Relaxed structures: Sn4S7Se

In Sn4S7Se, every Sn atom was replaced by Ti, Ge or Hf. Each began in the structure of Sn4S7Se, and the atoms and the lattice relaxed within its symmetry.

Ge4S7Se (R3m), relaxed in PBEsol (GPAW):
{"group": "R3m", "cell": {"a": 6.949, "c": 16.786}, "sites": [["Ge", "3a", 0, 0, 0.3758], ["Ge", "9b", 0.1681, 0.3362, 0.2089], ["S", "3a", 0, 0, 0.6242], ["S", "9b", 0.0079, 0.504, 0.1268], ["S", "9b", 0.1711, 0.3421, 0.9582], ["Se", "3a", 0, 0, 0.1184]]}

Hf4S7Se (R3m), relaxed in PBEsol (GPAW):
{"group": "R3m", "cell": {"a": 7.28, "c": 17.668}, "sites": [["Hf", "3a", 0, 0, 0.3757], ["Hf", "9b", 0.1679, 0.3359, 0.2095], ["S", "3a", 0, 0, 0.6241], ["S", "9b", 0.0075, 0.5037, 0.1267], ["S", "9b", 0.1709, 0.3418, 0.9579], ["Se", "3a", 0, 0, 0.1181]]}

Ge4S7Se (R3m), held on the lattice of Sn4S7Se, relaxed in PBEsol (GPAW):
{"group": "R3m", "cell": {"a": 7.385, "c": 17.88}, "sites": [["Ge", "3a", 0, 0, 0.3746], ["Ge", "9b", 0.1688, 0.3376, 0.2085], ["S", "3a", 0, 0, 0.6169], ["S", "9b", 0.0278, 0.5139, 0.1294], ["S", "9b", 0.1807, 0.3615, 0.9561], ["Se", "3a", 0, 0, 0.1266]]}
